Relaxed structures: Zn3InAlO6

In Zn3InAlO6, every Al atom was replaced by Sc or Ga. Each began in the structure of Zn3InAlO6, and the atoms and the lattice relaxed within its symmetry.

Zn3InScO6 (R3m), held on the lattice of Zn3InAlO6, relaxed in PBE (VASP):
{"group": "R3m", "cell": {"a": 3.295, "c": 41.894}, "sites": [["In", "3a", 0, 0, 0.9998], ["O", "3a", 0, 0, 0.0849], ["O", "3a", 0, 0, 0.1959], ["O", "3a", 0, 0, 0.3075], ["O", "3a", 0, 0, 0.6918], ["O", "3a", 0, 0, 0.8126], ["O", "3a", 0, 0, 0.9132], ["Sc", "3a", 0, 0, 0.8632], ["Zn", "3a", 0, 0, 0.1316], ["Zn", "3a", 0, 0, 0.2614], ["Zn", "3a", 0, 0, 0.7383]]}
